Relaxed structures from a DFT study of Si on Sc's site in Sc2O3 (Ia-3)

They can include metastable forms and reference structures, such as a clean host or a free molecule. Learned potentials proposed many of the starting structures, and made any amorphous part.

A periodic cell (O96Sc63Si, charge +1), relaxed in r2SCAN:
160
Lattice="-9.8336 -9.8336 0 -9.8336 0 -9.8336 0 -9.8336 -9.8336" pbc="T T T"
O -11.164 -11.122 -18.728
O -13.815 -13.362 -18.379
O -16.049 -15.78 -18.263
Sc -12.641 -14.754 -17.213
Sc -11.915 -9.834 -17.209
Sc -14.745 -12.29 -16.856
Sc -9.83 -7.351 -16.865
O -8.396 -8.955 -16.259
O -16.034 -13.823 -16.153
O -13.442 -10.768 -16.148
O -13.782 -16.121 -16.038
O -10.747 -11.227 -16.041
O -15.6 -18.107 -15.865
O -18.281 -16.058 -15.688
O -13.35 -13.457 -15.689
O -11.164 -8.546 -15.689
Sc -14.76 -19.591 -14.776
Sc -12.282 -16.853 -14.751
Sc -17.21 -12.643 -14.754
Sc -12.283 -11.943 -14.755
Sc -14.739 -14.743 -14.746
Sc -9.825 -9.852 -14.732
Sc -7.333 -7.691 -14.718
O -13.355 -18.38 -13.818
O -16.138 -16.021 -13.789
O -11.215 -13.46 -13.812
O -8.403 -11.115 -13.821
O -13.347 -8.544 -13.816
O -10.759 -16.147 -13.459
O -15.69 -13.351 -13.472
O -13.794 -11.23 -13.466
O -8.895 -8.445 -13.489
O -10.778 -6.31 -13.464
O -13.452 -15.692 -13.354
O -18.385 -13.811 -13.356
O -8.529 -13.805 -13.377
O -11.098 -10.766 -13.363
O -6.203 -8.901 -13.319
Sc -14.741 -17.204 -12.631
Sc -9.821 -12.297 -12.64
Sc -16.865 -14.751 -12.292
Sc -11.932 -14.752 -12.293
Sc -12.647 -9.829 -12.289
Sc -7.721 -9.827 -12.273
Sc -2.814 -9.84 -12.297
Sc -11.95 -4.918 -12.292
Sc -14.742 -12.298 -11.955
Sc -9.821 -17.206 -11.946
Sc -4.922 -12.288 -11.941
Sc -9.844 -7.38 -11.946
O -16.037 -10.767 -11.267
O -11.098 -18.736 -11.221
O -8.528 -15.7 -11.208
O -13.453 -13.812 -11.232
O -6.203 -10.776 -11.214
O -11.133 -8.897 -11.228
O -8.55 -5.861 -11.229
O -10.759 -13.356 -11.127
O -18.729 -11.224 -11.096
O -8.895 -11.227 -11.123
O -13.843 -8.459 -11.113
O -3.959 -8.44 -11.12
O -5.855 -6.318 -11.113
O -10.779 -3.525 -11.121
O -11.215 -16.042 -10.774
O -16.138 -13.482 -10.796
O -6.308 -13.475 -10.775
O -13.355 -11.123 -10.769
O -3.513 -11.125 -10.771
O -8.45 -8.544 -10.772
O -11.238 -6.212 -10.772
Sc -17.166 -11.977 -9.865
Sc -7.411 -16.879 -9.81
Sc -14.74 -14.76 -9.84
Sc -9.831 -14.738 -9.833
Sc -12.283 -12.65 -9.835
Sc -7.371 -11.943 -9.828
Sc -14.759 -9.912 -9.809
Sc -9.843 -9.834 -9.828
Sc -4.911 -9.835 -9.829
Sc -12.32 -7.731 -9.832
Sc -2.45 -7.725 -9.831
Sc -7.375 -7.026 -9.832
Sc -14.753 -4.94 -9.82
Sc -9.839 -4.924 -9.841
Sc -12.291 -2.811 -9.834
O -8.427 -13.468 -8.888
O -11.237 -11.122 -8.892
O -6.303 -8.545 -8.899
O -13.366 -6.216 -8.884
O -3.517 -6.213 -8.898
O -8.447 -3.611 -8.896
O -15.591 -11.403 -8.726
O -8.903 -16.139 -8.55
O -13.781 -13.384 -8.547
O -5.851 -11.227 -8.541
O -16.39 -8.805 -8.49
O -10.798 -8.442 -8.542
O -0.915 -8.441 -8.543
O -8.894 -6.304 -8.547
O -11.111 -13.812 -8.442
O -8.547 -10.774 -8.44
O -13.519 -8.899 -8.437
O -3.609 -8.902 -8.438
O -6.199 -5.845 -8.432
O -11.117 -3.971 -8.435
O -8.392 -0.881 -8.324
Sc -9.835 -12.291 -7.721
Sc -4.911 -7.379 -7.73
Sc -9.829 -2.483 -7.72
Sc -14.766 -7.402 -7.64
Sc -7.721 -14.757 -7.37
Si -17.15 -9.832 -7.373
Sc -11.964 -9.835 -7.376
Sc -7.022 -9.834 -7.376
Sc -7.721 -4.914 -7.383
Sc -2.808 -4.914 -7.373
Sc -4.931 -2.434 -7.112
Sc -9.834 -7.378 -7.031
O -13.518 -10.769 -6.314
O -8.547 -8.896 -6.314
O -11.111 -5.855 -6.311
O -1.283 -5.862 -6.318
O -6.215 -3.89 -6.322
O -6.555 -1.032 -6.263
O -8.894 -13.366 -6.206
O -10.797 -11.226 -6.21
O -5.849 -8.442 -6.211
O -3.98 -6.307 -6.208
O -8.903 -3.532 -6.204
O -6.304 -11.124 -5.853
O -11.236 -8.547 -5.861
O -8.427 -6.202 -5.863
O -3.531 -3.619 -5.868
Sc -12.319 -11.938 -4.921
Sc -9.843 -9.835 -4.924
Sc -4.911 -9.834 -4.923
Sc -7.371 -7.727 -4.925
Sc -2.458 -7.024 -4.917
Sc -9.831 -4.93 -4.919
Sc -4.919 -4.897 -4.931
Sc -0.006 -4.91 -4.911
Sc -7.412 -2.792 -4.942
O -8.451 -11.126 -3.98
O -6.309 -6.195 -3.977
O -1.405 -3.623 -3.979
O -5.872 -3.487 -3.655
O -8.895 -8.442 -3.63
O -4.01 -1.377 -3.639
O -11.132 -10.771 -3.523
O -6.204 -8.893 -3.538
O -3.637 -5.849 -3.532
Sc -9.844 -12.29 -2.806
Sc -4.922 -7.382 -2.811
Sc -7.721 -9.843 -2.479
Sc -7.018 -4.918 -2.46
O -3.638 -3.988 -1.386
O -5.871 -6.35 -1.263
O -8.402 -8.555 -0.931
Sc -9.824 -9.816 -0.019

A periodic cell (O96Sc63Si, charge -1), relaxed in r2SCAN:
160
Lattice="-9.8336 -9.8336 0 -9.8336 0 -9.8336 0 -9.8336 -9.8336" pbc="T T T"
O -11.153 -11.122 -18.703
O -13.805 -13.34 -18.378
O -16.044 -15.641 -18.281
Sc -12.649 -14.758 -17.212
Sc -11.949 -9.855 -17.189
Sc -14.762 -12.298 -16.85
Sc -9.814 -7.384 -16.86
Si -7.905 -10.502 -16.626
O -8.407 -8.964 -16.192
O -13.786 -16.104 -16.052
O -16.053 -13.816 -16.129
O -13.502 -10.766 -16.138
O -10.91 -11.29 -16.014
O -15.564 -18.064 -15.899
O -18.279 -16.072 -15.68
O -13.381 -13.462 -15.683
O -11.165 -8.576 -15.685
Sc -14.76 -19.573 -14.825
Sc -12.322 -16.867 -14.767
Sc -14.755 -14.769 -14.756
Sc -17.212 -12.651 -14.732
Sc -12.341 -11.977 -14.716
Sc -9.835 -9.955 -14.73
Sc -7.315 -7.717 -14.746
Sc -9.835 -4.923 -14.743
O -13.355 -18.383 -13.804
O -16.154 -16.033 -13.776
O -11.258 -13.502 -13.778
O -13.35 -8.546 -13.833
O -8.418 -11.15 -13.7
O -15.688 -13.361 -13.454
O -13.834 -11.219 -13.452
O -8.901 -8.476 -13.483
O -10.774 -6.317 -13.463
O -10.817 -16.195 -13.441
O -8.571 -13.82 -13.377
O -13.478 -15.7 -13.35
O -18.386 -13.82 -13.343
O -11.124 -10.816 -13.332
O -6.204 -8.912 -13.336
Sc -14.753 -17.219 -12.631
Sc -9.848 -12.326 -12.6
Sc -16.86 -14.753 -12.279
Sc -11.958 -14.784 -12.268
Sc -12.645 -9.831 -12.278
Sc -7.725 -9.829 -12.264
Sc -2.82 -9.841 -12.292
Sc -11.945 -4.917 -12.289
Sc -4.929 -12.28 -11.962
Sc -9.826 -7.388 -11.951
Sc -9.834 -17.214 -11.93
Sc -14.744 -12.291 -11.928
O -16.033 -10.777 -11.269
O -11.117 -18.749 -11.204
O -8.549 -15.676 -11.247
O -13.466 -13.831 -11.213
O -6.202 -10.766 -11.204
O -11.108 -8.899 -11.228
O -8.543 -5.858 -11.214
O -10.78 -13.382 -11.1
O -18.726 -11.221 -11.089
O -8.906 -11.241 -11.084
O -13.782 -8.431 -11.141
O -3.974 -8.442 -11.112
O -5.854 -6.327 -11.105
O -10.767 -3.521 -11.116
O -16.141 -13.487 -10.774
O -6.312 -13.447 -10.786
O -13.324 -11.134 -10.793
O -3.517 -11.119 -10.761
O -8.442 -8.545 -10.759
O -11.215 -6.203 -10.773
O -11.225 -16.059 -10.747
Sc -7.332 -16.856 -9.839
Sc -9.825 -14.767 -9.824
Sc -12.294 -12.65 -9.827
Sc -17.135 -11.943 -9.833
Sc -7.377 -11.949 -9.822
Sc -19.639 -9.807 -9.833
Sc -14.778 -9.83 -9.792
Sc -9.84 -9.841 -9.823
Sc -4.915 -9.84 -9.823
Sc -12.297 -7.725 -9.831
Sc -2.455 -7.744 -9.819
Sc -7.378 -7.029 -9.825
Sc -9.833 -4.901 -9.817
Sc -4.913 -4.932 -9.824
Sc -12.269 -2.798 -9.816
O -16 -8.424 -9.072
O -8.438 -13.47 -8.883
O -11.227 -11.135 -8.883
O -6.313 -8.552 -8.888
O -13.36 -6.202 -8.909
O -3.524 -6.228 -8.889
O -8.429 -3.59 -8.856
O -15.548 -11.397 -8.716
O -8.894 -16.153 -8.542
O -13.779 -13.403 -8.534
O -5.86 -11.229 -8.535
O -10.764 -8.452 -8.538
O -0.928 -8.45 -8.527
O -8.898 -6.311 -8.54
O -11.111 -13.823 -8.427
O -8.548 -10.78 -8.424
O -13.435 -8.904 -8.433
O -3.624 -8.909 -8.426
O -6.205 -5.862 -8.422
O -11.118 -3.986 -8.429
O -8.354 -0.803 -8.406
Sc -9.838 -12.303 -7.713
Sc -14.796 -7.415 -7.742
Sc -4.918 -7.385 -7.72
Sc -9.809 -2.468 -7.627
Sc -7.729 -14.765 -7.371
Sc -11.942 -9.841 -7.375
Sc -7.03 -9.842 -7.364
Sc -7.743 -4.943 -7.366
Sc -2.806 -4.927 -7.368
Sc -4.931 -2.423 -7.104
Sc -9.839 -7.394 -7.017
O -13.487 -10.776 -6.316
O -8.552 -8.919 -6.3
O -11.127 -5.886 -6.308
O -1.275 -5.883 -6.318
O -6.253 -3.891 -6.337
O -8.899 -13.371 -6.192
O -10.783 -11.242 -6.191
O -5.861 -8.445 -6.202
O -3.982 -6.311 -6.205
O -9.005 -3.698 -6.195
O -6.423 -1.084 -6.088
O -3.537 -3.627 -5.865
O -6.329 -11.127 -5.843
O -11.234 -8.564 -5.849
O -8.443 -6.254 -5.845
Sc -7.531 -2.792 -5.001
Sc -12.321 -11.945 -4.913
Sc -9.84 -9.845 -4.907
Sc -4.927 -9.835 -4.906
Sc -7.376 -7.74 -4.905
Sc -2.451 -7.038 -4.922
Sc -9.865 -4.993 -4.878
Sc -4.943 -4.88 -4.932
O -8.445 -11.128 -3.958
O -6.311 -6.191 -3.999
O -1.396 -3.63 -3.975
O -5.888 -3.481 -3.665
O -8.905 -8.445 -3.626
O -4.003 -1.37 -3.644
O -11.132 -10.777 -3.512
O -6.205 -8.88 -3.512
O -3.628 -5.84 -3.547
Sc -9.835 -12.287 -2.796
Sc -4.904 -7.362 -2.813
Sc -7.024 -4.895 -2.481
Sc -7.723 -9.832 -2.447
O -3.623 -3.958 -1.399
O -5.838 -6.269 -1.322
O -8.443 -8.528 -0.952
Sc -4.91 -4.908 -0.003

A periodic cell (O96Sc63Si, atomic moments summing to 0.7 μB), relaxed in r2SCAN:
160
Lattice="-9.8336 -9.8336 0 -9.8336 0 -9.8336 0 -9.8336 -9.8336" pbc="T T T"
O -11.14 -11.115 -18.73
O -13.81 -13.371 -18.378
O -16.048 -15.768 -18.266
Sc -12.637 -14.769 -17.215
Sc -11.921 -9.837 -17.22
Si -17.062 -19.516 -17.145
Sc -14.748 -12.299 -16.863
Sc -9.851 -7.345 -16.872
O -8.476 -8.93 -16.266
O -16.035 -13.826 -16.159
O -13.447 -10.783 -16.159
O -15.842 -18.322 -16.068
O -13.836 -16.186 -16.031
O -10.76 -11.224 -16.043
O -18.29 -16.047 -15.697
O -13.353 -13.48 -15.695
O -11.195 -8.542 -15.7
Sc -14.746 -14.755 -14.75
Sc -17.208 -12.65 -14.759
Sc -12.288 -11.952 -14.764
Sc -5.049 -9.927 -14.75
Sc -12.3 -16.89 -14.743
Sc -9.846 -9.85 -14.744
Sc -7.377 -7.696 -14.724
O -13.384 -18.401 -13.821
O -16.141 -16.033 -13.822
O -11.217 -13.465 -13.819
O -8.461 -11.105 -13.832
O -13.353 -8.55 -13.824
O -10.766 -16.149 -13.469
O -15.686 -13.36 -13.478
O -13.803 -11.236 -13.479
O -8.911 -8.435 -13.497
O -10.775 -6.308 -13.457
O -13.455 -15.697 -13.363
O -18.378 -13.813 -13.357
O -8.516 -13.791 -13.367
O -11.123 -10.768 -13.372
O -6.226 -8.859 -13.349
Sc -9.824 -12.298 -12.655
Sc -14.74 -17.225 -12.649
Sc -16.857 -14.758 -12.297
Sc -11.935 -14.758 -12.302
Sc -7.712 -9.854 -12.313
Sc -12.647 -9.832 -12.299
Sc -2.803 -9.84 -12.313
Sc -11.95 -4.915 -12.284
Sc -9.828 -17.211 -11.958
Sc -14.743 -12.299 -11.957
Sc -4.931 -12.279 -11.964
Sc -9.839 -7.377 -11.94
O -16.032 -10.76 -11.279
O -11.092 -18.737 -11.219
O -8.536 -15.704 -11.215
O -13.455 -13.815 -11.239
O -6.205 -10.759 -11.207
O -11.131 -8.895 -11.232
O -8.549 -5.852 -11.226
O -10.767 -13.358 -11.133
O -18.719 -11.218 -11.091
O -8.896 -11.231 -11.133
O -13.831 -8.453 -11.121
O -3.964 -8.445 -11.125
O -5.858 -6.321 -11.125
O -10.772 -3.521 -11.113
O -11.221 -16.044 -10.781
O -16.146 -13.477 -10.801
O -6.312 -13.474 -10.77
O -13.344 -11.12 -10.788
O -3.511 -11.121 -10.758
O -8.444 -8.548 -10.786
O -11.231 -6.205 -10.761
Sc -7.405 -16.882 -9.82
Sc -14.745 -14.761 -9.846
Sc -9.832 -14.744 -9.845
Sc -12.289 -12.65 -9.839
Sc -17.146 -11.94 -9.837
Sc -7.372 -11.941 -9.838
Sc -14.759 -9.9 -9.825
Sc -19.62 -9.803 -9.829
Sc -9.838 -9.833 -9.839
Sc -4.908 -9.839 -9.835
Sc -12.315 -7.73 -9.834
Sc -2.453 -7.735 -9.844
Sc -7.379 -7.028 -9.837
Sc -14.751 -4.934 -9.833
Sc -9.833 -4.909 -9.824
Sc -12.284 -2.803 -9.827
O -8.431 -13.468 -8.894
O -11.239 -11.122 -8.896
O -6.308 -8.547 -8.901
O -13.374 -6.224 -8.88
O -3.524 -6.225 -8.909
O -8.432 -3.587 -8.891
O -15.519 -11.414 -8.763
O -8.904 -16.14 -8.553
O -13.772 -13.406 -8.551
O -16.379 -8.764 -8.621
O -5.853 -11.232 -8.543
O -10.799 -8.447 -8.545
O -0.928 -8.431 -8.546
O -8.894 -6.297 -8.544
O -11.11 -13.818 -8.448
O -8.549 -10.776 -8.448
O -13.516 -8.901 -8.44
O -3.614 -8.907 -8.44
O -6.203 -5.846 -8.438
O -11.109 -3.958 -8.417
O -8.335 -0.797 -8.323
Sc -9.839 -12.293 -7.731
Sc -14.78 -7.42 -7.665
Sc -4.912 -7.382 -7.736
Sc -9.777 -2.444 -7.706
Sc -7.726 -14.756 -7.377
Sc -11.976 -9.844 -7.368
Sc -7.024 -9.838 -7.385
Sc -7.718 -4.897 -7.365
Sc -2.807 -4.928 -7.383
Sc -4.934 -2.444 -7.117
Sc -9.841 -7.376 -7.032
O -13.522 -10.798 -6.308
O -8.548 -8.897 -6.325
O -11.129 -5.867 -6.306
O -1.286 -5.854 -6.31
O -6.198 -3.911 -6.31
O -6.581 -1.078 -6.327
O -8.897 -13.362 -6.209
O -10.793 -11.231 -6.218
O -5.85 -8.451 -6.218
O -3.972 -6.325 -6.214
O -8.896 -3.525 -6.206
O -6.307 -11.13 -5.86
O -11.233 -8.559 -5.863
O -8.433 -6.204 -5.865
O -3.514 -3.643 -5.875
Sc -12.309 -11.954 -4.923
Sc -9.839 -9.844 -4.93
Sc -4.912 -9.84 -4.932
Sc -7.371 -7.732 -4.933
Sc -2.457 -7.025 -4.915
Sc -9.814 -4.913 -4.926
Sc -4.912 -4.911 -4.931
Sc -0.007 -4.91 -4.908
Sc -7.319 -2.721 -4.914
O -8.439 -11.133 -3.982
O -6.308 -6.221 -3.985
O -1.394 -3.627 -3.969
O -8.894 -8.445 -3.647
O -5.824 -3.576 -3.619
O -3.918 -1.42 -3.608
O -11.103 -10.769 -3.528
O -6.203 -8.903 -3.547
O -3.629 -5.862 -3.527
Sc -9.835 -12.285 -2.798
Sc -4.921 -7.386 -2.816
Sc -7.723 -9.841 -2.484
Sc -7.015 -4.928 -2.47
O -3.631 -3.985 -1.38
O -5.868 -6.355 -1.267
O -8.407 -8.542 -0.96

A periodic cell (O48Sc31Si, charge +1), relaxed in r2SCAN:
80
Lattice="0 0 -9.8336 0 9.8336 0 9.8336 0 0" pbc="T T T"
Sc 0.041 0.044 -9.815
Sc 4.912 0.015 -9.82
Sc 2.427 2.791 -9.811
Sc 7.385 7.045 -9.825
Sc 2.491 7.759 -9.802
O 6.299 3.634 -8.889
O 1.399 6.244 -8.884
O 8.516 8.564 -8.894
O 3.287 1.177 -8.676
O 0.927 3.546 -8.552
O 5.82 6.35 -8.553
O 8.893 1.401 -8.544
O 6.189 0.953 -8.443
O 3.623 3.943 -8.439
O 8.54 5.885 -8.425
O 3.934 8.619 -8.442
O 1.473 9.001 -8.308
Sc 4.895 2.441 -7.703
Sc 0.033 7.387 -7.71
Si 2.781 0.002 -7.376
Sc 2.11 4.916 -7.378
Sc 7.023 4.918 -7.379
Sc 7.732 9.832 -7.377
Sc 0.03 2.448 -7.046
Sc 4.891 7.392 -7.05
O 1.472 0.838 -6.446
O 3.936 1.22 -6.309
O 8.538 3.952 -6.328
O 3.623 5.887 -6.317
O 6.188 8.879 -6.312
O 5.82 3.488 -6.202
O 0.926 6.286 -6.204
O 8.893 8.43 -6.211
O 3.287 8.66 -6.077
O 8.516 1.27 -5.862
O 1.4 3.589 -5.872
O 6.3 6.199 -5.866
Sc 2.491 2.077 -4.95
Sc 7.383 2.787 -4.932
Sc 4.91 4.924 -4.92
Sc 9.83 4.898 -4.918
Sc 2.428 7.041 -4.947
Sc 7.376 7.712 -4.92
Sc 0.042 9.787 -4.941
Sc 4.914 9.82 -4.934
O 6.296 1.266 -4.012
O 3.525 3.619 -3.99
O 8.447 6.202 -3.975
O 1.408 8.531 -3.943
O 0.96 1.388 -3.693
O 3.639 0.923 -3.551
O 8.884 3.512 -3.641
O 3.96 6.331 -3.642
O 5.848 8.435 -3.631
O 6.206 3.969 -3.534
O 1.285 5.853 -3.539
O 8.562 8.9 -3.539
Sc 4.914 2.459 -2.819
Sc 0.003 7.371 -2.787
Sc 2.121 0.001 -2.462
Sc 7.034 0 -2.461
Sc 2.795 4.915 -2.461
Sc 7.719 4.917 -2.46
Sc 0.003 2.463 -2.135
Sc 4.912 7.375 -2.103
O 8.562 0.935 -1.383
O 1.284 3.981 -1.383
O 6.205 5.865 -1.387
O 3.637 8.912 -1.369
O 5.849 1.4 -1.289
O 3.961 3.503 -1.279
O 8.886 6.321 -1.282
O 0.961 8.445 -1.23
O 1.406 1.301 -0.98
O 8.447 3.63 -0.948
O 3.523 6.216 -0.931
O 6.294 8.568 -0.909
Sc 7.377 2.121 -0.001
Sc 4.91 4.911 -0.001
Sc 9.828 4.934 -0.002

A periodic cell (O48Sc31Si, charge -1), relaxed in r2SCAN:
80
Lattice="0 0 -9.8336 0 9.8336 0 9.8336 0 0" pbc="T T T"
Sc 4.881 0.05 -9.769
Sc 7.393 7.036 -9.827
O 3.676 1.445 -9.09
O 6.316 3.654 -8.915
O 1.401 6.214 -8.897
O 8.469 8.536 -8.893
O 8.902 1.384 -8.572
O 0.938 3.507 -8.577
O 3.625 4.019 -8.462
O 8.542 5.841 -8.456
O 5.814 6.393 -8.548
O 1.271 9.031 -8.51
O 6.238 0.927 -8.423
O 3.638 8.564 -8.248
Sc 4.893 2.436 -7.74
Sc 0.097 7.382 -7.648
Sc 2.092 4.867 -7.399
Sc 7.043 4.92 -7.383
Sc 7.756 9.803 -7.386
Sc 0.048 2.401 -7.07
Si 2.278 8.978 -7.055
Sc 4.915 7.394 -6.98
O 1.603 0.636 -6.409
O 8.573 3.891 -6.367
O 3.598 5.869 -6.332
O 6.231 8.886 -6.318
O 5.91 3.573 -6.23
O 0.814 6.062 -6.226
O 8.86 8.384 -6.196
O 4.182 1.548 -6.088
O 8.568 1.234 -5.878
O 1.416 3.471 -5.894
O 6.295 6.214 -5.861
O 3.573 8.629 -5.773
Sc 2.328 7.035 -5.074
Sc 4.972 0.059 -4.96
Sc 2.568 2.032 -4.968
Sc 7.383 2.769 -4.962
Sc 0.097 9.71 -4.955
Sc 0.005 4.795 -4.906
Sc 4.903 4.915 -4.929
Sc 7.378 7.698 -4.899
O 6.38 1.283 -3.955
O 3.527 3.614 -3.99
O 8.441 6.148 -3.987
O 1.421 8.493 -3.912
O 0.97 1.344 -3.692
O 8.857 3.455 -3.64
O 1.281 5.82 -3.578
O 3.985 6.314 -3.648
O 5.886 8.443 -3.624
O 3.675 0.917 -3.487
O 6.208 3.967 -3.55
O 8.581 8.854 -3.529
Sc 4.94 2.459 -2.803
Sc 0.008 7.326 -2.812
Sc 2.823 4.942 -2.5
Sc 7.711 4.893 -2.464
Sc 2.134 9.827 -2.464
Sc 7.038 9.809 -2.449
Sc 0.024 2.44 -2.15
Sc 4.915 7.386 -2.125
O 8.547 0.951 -1.42
O 1.287 3.992 -1.44
O 6.208 5.861 -1.399
O 5.865 1.375 -1.278
O 4.008 3.579 -1.328
O 8.893 6.295 -1.297
O 0.935 8.418 -1.287
O 3.635 8.889 -1.322
O 1.393 1.29 -0.991
O 8.453 3.616 -0.956
O 3.518 6.234 -0.94
O 6.307 8.543 -0.919
Sc 9.817 0.008 -0.048
Sc 7.373 2.117 -0.005
Sc 2.487 2.819 -0.044
Sc 4.911 4.938 -0.002
Sc 9.83 4.916 -0.007
Sc 2.433 7.745 -0.011

A periodic cell (O48Sc31Si, atomic moments summing to 0.8 μB), relaxed in r2SCAN:
80
Lattice="0 0 -9.8336 0 9.8336 0 9.8336 0 0" pbc="T T T"
Sc 4.878 0.044 -9.821
Sc 0.017 0.053 -9.818
Sc 2.416 2.801 -9.814
Sc 7.363 7.055 -9.831
Sc 2.468 7.772 -9.813
O 6.286 3.647 -8.897
O 1.38 6.255 -8.888
O 8.49 8.575 -8.896
O 3.251 1.181 -8.663
O 0.904 3.559 -8.554
O 5.802 6.367 -8.561
O 8.876 1.413 -8.545
O 3.899 8.623 -8.451
O 6.165 0.966 -8.442
O 3.603 3.968 -8.441
O 8.523 5.896 -8.428
O 1.437 9.009 -8.316
Sc 4.871 2.453 -7.711
Sc 0.013 7.399 -7.714
Si 2.741 0.011 -7.382
Sc 7.708 0.012 -7.381
Sc 2.085 4.928 -7.382
Sc 6.995 4.931 -7.383
Sc 0.005 2.462 -7.044
Sc 4.864 7.406 -7.047
O 1.438 0.849 -6.449
O 3.91 1.248 -6.303
O 8.521 3.97 -6.338
O 3.6 5.892 -6.319
O 6.165 8.891 -6.319
O 5.803 3.507 -6.204
O 0.904 6.294 -6.205
O 8.87 8.438 -6.213
O 3.252 8.683 -6.095
O 8.49 1.282 -5.867
O 1.375 3.6 -5.872
O 6.281 6.215 -5.869
Sc 2.47 2.087 -4.952
Sc 7.357 2.8 -4.938
Sc 4.897 4.944 -4.917
Sc 9.812 4.91 -4.92
Sc 2.417 7.057 -4.946
Sc 7.349 7.729 -4.916
Sc 0.018 9.803 -4.945
Sc 4.876 9.814 -4.942
O 6.281 1.278 -4.019
O 3.504 3.628 -4.004
O 8.427 6.213 -3.984
O 1.388 8.546 -3.952
O 0.936 1.404 -3.693
O 3.614 0.932 -3.56
O 8.867 3.522 -3.643
O 3.953 6.338 -3.638
O 5.841 8.443 -3.622
O 6.189 3.983 -3.543
O 1.269 5.863 -3.536
O 8.546 8.916 -3.537
Sc 4.898 2.469 -2.825
Sc 9.817 7.384 -2.799
Sc 2.1 0.012 -2.465
Sc 7.004 0.014 -2.465
Sc 2.788 4.927 -2.465
Sc 7.7 4.931 -2.465
Sc 9.818 2.474 -2.134
Sc 4.896 7.386 -2.102
O 8.544 0.942 -1.385
O 1.269 3.991 -1.386
O 6.189 5.872 -1.39
O 3.612 8.932 -1.372
O 5.84 1.417 -1.299
O 3.953 3.513 -1.284
O 8.871 6.329 -1.29
O 0.932 8.459 -1.24
O 1.385 1.311 -0.98
O 8.428 3.643 -0.953
O 3.502 6.228 -0.925
O 6.271 8.578 -0.904
Sc 7.354 2.13 -0.006
Sc 4.898 4.917 -0.008
Sc 9.81 4.945 -0.005

A periodic cell (O48Sc31Si, charge +1), relaxed in HSE06:
80
Lattice="0 0 -9.8336 0 9.8336 0 9.8336 0 0" pbc="T T T"
Sc 7.339 2.116 -9.819
Sc 2.4 2.811 -9.803
Sc 4.918 4.892 -9.819
Sc 9.815 4.936 -9.829
Sc 7.373 7.022 -9.826
Sc 4.915 9.752 -9.793
O 6.29 3.619 -8.872
O 1.38 6.237 -8.874
O 8.498 8.553 -8.881
O 4.081 8.273 -8.714
O 3.278 1.039 -8.483
O 8.877 1.399 -8.531
O 0.919 3.557 -8.538
O 5.876 6.28 -8.533
O 6.163 0.94 -8.427
O 3.605 3.905 -8.417
O 8.548 5.876 -8.428
O 1.436 8.966 -8.311
Sc 9.825 7.36 -7.701
Sc 4.897 2.441 -7.63
Si 2.518 0.013 -7.363
Sc 7.729 0.009 -7.366
Sc 2.104 4.927 -7.365
Sc 7.015 4.926 -7.367
Sc 4.897 7.41 -7.102
Sc 9.821 2.494 -7.031
O 1.43 0.886 -6.417
O 8.547 3.977 -6.303
O 3.605 5.947 -6.314
O 3.279 8.812 -6.251
O 6.163 8.911 -6.305
O 5.873 3.57 -6.198
O 0.919 6.297 -6.192
O 8.878 8.453 -6.2
O 4.067 1.568 -6.026
O 8.497 1.299 -5.85
O 1.379 3.616 -5.858
O 6.291 6.232 -5.86
Sc 4.915 0.098 -4.939
Sc 2.501 2.151 -4.885
Sc 7.373 2.829 -4.907
Sc 9.814 4.917 -4.902
Sc 4.918 4.962 -4.913
Sc 2.4 7.042 -4.927
Sc 7.339 7.736 -4.911
Sc 9.819 9.818 -4.889
O 6.308 1.306 -3.973
O 8.435 6.223 -3.965
O 1.402 8.552 -3.972
O 3.524 3.666 -3.942
O 3.944 6.361 -3.653
O 0.931 1.392 -3.647
O 8.884 3.538 -3.614
O 5.833 8.474 -3.628
O 3.623 0.95 -3.495
O 6.196 3.993 -3.524
O 1.285 5.877 -3.536
O 8.544 8.909 -3.525
Sc 4.91 2.471 -2.783
Sc 9.818 7.383 -2.788
Sc 2.111 0.01 -2.449
Sc 7.004 0.009 -2.449
Sc 2.795 4.925 -2.448
Sc 7.711 4.926 -2.45
Sc 9.817 2.471 -2.109
Sc 4.91 7.381 -2.114
O 8.545 0.943 -1.373
O 1.285 3.976 -1.362
O 6.196 5.859 -1.375
O 3.623 8.903 -1.404
O 5.834 1.379 -1.27
O 8.884 6.313 -1.284
O 3.945 3.491 -1.245
O 0.931 8.462 -1.25
O 3.523 6.185 -0.958
O 1.401 1.302 -0.926
O 8.434 3.63 -0.933
O 6.31 8.547 -0.927
Sc 9.82 0.034 -0.011
Sc 2.504 7.702 -0.012
